Crystal record: AgCu2Br3 (I-4m2)

This crystal was built from AgCu2I3 (I-4m2; itself made from CuI by substitution) by replacing I by Br.

How was it computed?
Quantum ESPRESSO relaxed the cell in PBEsol, with GBRV 1.5 ultrasoft PBEsol pseudopotentials, cutoffs of 50 Ry for the orbitals and 400 Ry for the density, and Gaussian smearing of 0.02 eV. That geometry also served for the hybrid HSE06 (VASP) and r2SCAN+D4 (VASP). A copy was also relaxed with the machine-learned potential PET-OMat-S.

Computing times, on virtual CPUs of a shared server
Method | k-points | One run
PBEsol (Quantum ESPRESSO) | 7×7×7 | 2.6 min on 6 CPUs
r2SCAN+D4 (VASP) | 7×7×7 | not given
HSE06 (VASP) | 4×4×4 | not given
PET-OMat-S | n/a | under 1 s on 1 CPU
One run is the wall time to compute the 6-atom cell from scratch, at fixed geometry with those k-points, plus any analysis of its bands, orbitals and charges, which differs between methods.

The formation energy's elemental references include the Br2 molecule.

Where are the atoms?
The crystal is tetragonal, I-4m2 (No. 119), with a = 3.996 Å, c = 17.896 Å. Its sites are Cu 4f (0, 1/2, 0.0762); Ag 2d (1/2, 0, 1/4); Br 4e (0, 0, 0.3476), 2a (0, 0, 0). Cu has 4 Br at 2.42 Å; Ag has 4 Br at 2.65 Å.

What is known of its stability?
At 0 K, PET-OMat-S finds no imaginary vibration in a supercell of 24 atoms.

What does the calculation predict?
Property | Method and value
Band gap (eV) | PBEsol gives 0.30, HSE06 gives 2.01, r2SCAN+D4 gives 0.79
Formation energy (eV/atom) | PBEsol gives −0.337, PET-OMat-S gives −0.385
Volume per atom (Å³) | PBEsol gives 23.81, PET-OMat-S gives 25.60
Bulk modulus (GPa) | PET-OMat-S gives 39
Harmonic-mean electron mass (m_e) | PBEsol gives 0.100, r2SCAN+D4 gives 0.182
Harmonic-mean hole mass (m_e) | PBEsol gives 0.32, r2SCAN+D4 gives 0.62

In PBEsol the gap is direct; the valence edge is mainly Cu d and Br p; the conduction edge is mainly Ag s and Cu s. The tight-binding model GFN1-xTB disagrees on the harmonic-mean hole mass, giving 2.58 m_e.